Relaxed structures: Cs2AgBiBr6

In Cs2AgBiBr6, every Bi atom was replaced by As or In. Each began in the structure of Cs2AgBiBr6, and the atoms and the lattice relaxed within its symmetry.

Cs2AgBiBr6 (Fm-3m), relaxed in LDA (GPAW):
{"group": "Fm-3m", "cell": {"a": 11.005}, "sites": [["Ag", "4b", 0, 0, 0.5], ["Bi", "4a", 0, 0, 0], ["Br", "24e", 0, 0, 0.2552], ["Cs", "8c", 0.25, 0.25, 0.25]]}

Cs2AgBiBr6 (Fm-3m), relaxed in revTPSS (VASP):
{"group": "Fm-3m", "cell": {"a": 11.36}, "sites": [["Ag", "4b", 0, 0, 0.5], ["Bi", "4a", 0, 0, 0], ["Br", "24e", 0, 0, 0.2525], ["Cs", "8c", 0.25, 0.25, 0.25]]}

Cs2AgBiBr6 (Fm-3m), relaxed in WC (SIESTA):
{"group": "Fm-3m", "cell": {"a": 11.232}, "sites": [["Ag", "4b", 0, 0, 0.5], ["Bi", "4a", 0, 0, 0], ["Br", "24e", 0, 0, 0.2543], ["Cs", "8c", 0.25, 0.25, 0.25]]}

Cs2AgAsBr6 (Fm-3m), unstable to distortion according to a learned potential, relaxed in r2SCAN (VASP):
{"group": "Fm-3m", "cell": {"a": 10.963}, "sites": [["Ag", "4b", 0, 0, 0.5], ["As", "4a", 0, 0, 0], ["Br", "24e", 0, 0, 0.2432], ["Cs", "8c", 0.25, 0.25, 0.25]]}

Cs2AgAsBr6 (Fm-3m), unstable to distortion according to a learned potential, relaxed in LDA (GPAW):
{"group": "Fm-3m", "cell": {"a": 10.635}, "sites": [["Ag", "4b", 0, 0, 0.5], ["As", "4a", 0, 0, 0], ["Br", "24e", 0, 0, 0.2464], ["Cs", "8c", 0.25, 0.25, 0.25]]}

Cs2AgAsBr6 (Fm-3m), unstable to distortion according to a learned potential, relaxed in revTPSS (VASP):
{"group": "Fm-3m", "cell": {"a": 10.962}, "sites": [["Ag", "4b", 0, 0, 0.5], ["As", "4a", 0, 0, 0], ["Br", "24e", 0, 0, 0.2438], ["Cs", "8c", 0.25, 0.25, 0.25]]}

Cs2AgAsBr6 (Fm-3m), unstable to distortion according to a learned potential, relaxed in WC (SIESTA):
{"group": "Fm-3m", "cell": {"a": 10.854}, "sites": [["Ag", "4b", 0, 0, 0.5], ["As", "4a", 0, 0, 0], ["Br", "24e", 0, 0, 0.2456], ["Cs", "8c", 0.25, 0.25, 0.25]]}

Cs2AgInBr6 (Fm-3m), relaxed in r2SCAN (VASP):
{"group": "Fm-3m", "cell": {"a": 11.065}, "sites": [["Ag", "4b", 0, 0, 0.5], ["Br", "24e", 0, 0, 0.2441], ["Cs", "8c", 0.25, 0.25, 0.25], ["In", "4a", 0, 0, 0]]}

Cs2AgInBr6 (Fm-3m), relaxed in LDA (GPAW):
{"group": "Fm-3m", "cell": {"a": 10.731}, "sites": [["Ag", "4b", 0, 0, 0.5], ["Br", "24e", 0, 0, 0.2479], ["Cs", "8c", 0.25, 0.25, 0.25], ["In", "4a", 0, 0, 0]]}

Cs2AgInBr6 (Fm-3m), relaxed in revTPSS (VASP):
{"group": "Fm-3m", "cell": {"a": 11.069}, "sites": [["Ag", "4b", 0, 0, 0.5], ["Br", "24e", 0, 0, 0.245], ["Cs", "8c", 0.25, 0.25, 0.25], ["In", "4a", 0, 0, 0]]}

Cs2AgInBr6 (Fm-3m), relaxed in WC (SIESTA):
{"group": "Fm-3m", "cell": {"a": 10.958}, "sites": [["Ag", "4b", 0, 0, 0.5], ["Br", "24e", 0, 0, 0.2471], ["Cs", "8c", 0.25, 0.25, 0.25], ["In", "4a", 0, 0, 0]]}

Cs2AgInBr6 (Fm-3m), held on the lattice of Cs2AgBiBr6, relaxed in r2SCAN (VASP):
{"group": "Fm-3m", "cell": {"a": 11.341}, "sites": [["Ag", "4b", 0, 0, 0.5], ["Br", "24e", 0, 0, 0.2414], ["Cs", "8c", 0.25, 0.25, 0.25], ["In", "4a", 0, 0, 0]]}

Cs2AgInBr6 (Fm-3m), held on the lattice of Cs2AgBiBr6, relaxed in LDA (GPAW):
{"group": "Fm-3m", "cell": {"a": 11.005}, "sites": [["Ag", "4b", 0, 0, 0.5], ["Br", "24e", 0, 0, 0.2462], ["Cs", "8c", 0.25, 0.25, 0.25], ["In", "4a", 0, 0, 0]]}

Cs2AgInBr6 (Fm-3m), held on the lattice of Cs2AgBiBr6, relaxed in revTPSS (VASP):
{"group": "Fm-3m", "cell": {"a": 11.36}, "sites": [["Ag", "4b", 0, 0, 0.5], ["Br", "24e", 0, 0, 0.2421], ["Cs", "8c", 0.25, 0.25, 0.25], ["In", "4a", 0, 0, 0]]}

Cs2AgInBr6 (Fm-3m), held on the lattice of Cs2AgBiBr6, relaxed in WC (SIESTA):
{"group": "Fm-3m", "cell": {"a": 11.23}, "sites": [["Ag", "4b", 0, 0, 0.5], ["Br", "24e", 0, 0, 0.2448], ["Cs", "8c", 0.25, 0.25, 0.25], ["In", "4a", 0, 0, 0]]}
